Relaxed structures: Tl4O3

Sheets with different numbers of (001) layers were taken from layered Tl4O3, stacked as in the bulk. Each sheet stands free in vacuum, and its atoms and in-plane lattice relaxed.

Tl4O3 (P21/m), relaxed in rev-vdW-DF2 (VASP):
{"group": "P2_1/m", "cell": {"a": 7.644, "b": 3.517, "c": 10.991, "beta": 109.12}, "sites": [["O", "2e", 0.2223, 0.25, 0.6006], ["O", "2e", 0.364, 0.75, 0.3887], ["O", "2e", 0.4753, 0.25, 0.1721], ["Tl", "2e", 0.0673, 0.25, 0.3681], ["Tl", "2e", 0.2242, 0.75, 0.1334], ["Tl", "2e", 0.3037, 0.25, 0.8547], ["Tl", "2e", 0.4258, 0.75, 0.6096]]}

A sheet of Tl4O3 (P21/m), 1 layer, relaxed in rev-vdW-DF2 (VASP):
14
Lattice="3.5241 0 0 0 7.6635 0 0 0 20.6405" pbc="T T F"
Tl 0.881 6.407 6.539
Tl 0.881 2.878 6.63
O 2.643 4.66 6.949
Tl 2.643 0.827 8.957
Tl 2.643 4.667 9.197
O 0.881 6.28 9.168
O 0.881 3.133 9.26
O 2.643 0.479 11.38
Tl 0.881 6.608 11.443
O 2.643 4.996 11.472
Tl 0.881 2.785 11.683
O 0.881 6.615 13.691
Tl 2.643 0.734 14.01
Tl 2.643 4.869 14.102

A sheet of Tl4O3 (P21/m), 2 layers, relaxed in rev-vdW-DF2 (VASP):
28
Lattice="3.5192 0 0 0 7.6459 0 0 0 30.9964" pbc="T T F"
Tl 0.88 6.446 6.498
Tl 0.88 2.917 6.593
O 2.639 4.701 6.909
Tl 2.639 0.865 8.922
O 0.88 6.316 9.139
O 0.88 3.178 9.226
Tl 2.639 4.71 9.16
O 2.639 0.514 11.342
O 2.639 5.031 11.447
Tl 0.88 6.635 11.429
Tl 0.88 2.829 11.652
O 0.88 6.655 13.694
Tl 2.639 0.791 13.981
Tl 2.639 4.875 14.096
Tl 0.88 2.333 16.9
Tl 0.88 6.416 17.016
O 2.639 0.552 17.302
Tl 2.639 4.379 19.345
O 0.88 2.176 19.55
Tl 2.639 0.573 19.568
O 0.88 6.693 19.655
Tl 0.88 2.498 21.836
O 2.639 4.029 21.771
O 2.639 0.891 21.857
Tl 0.88 6.342 22.074
O 0.88 2.506 24.088
Tl 2.639 4.29 24.403
Tl 2.639 0.761 24.499
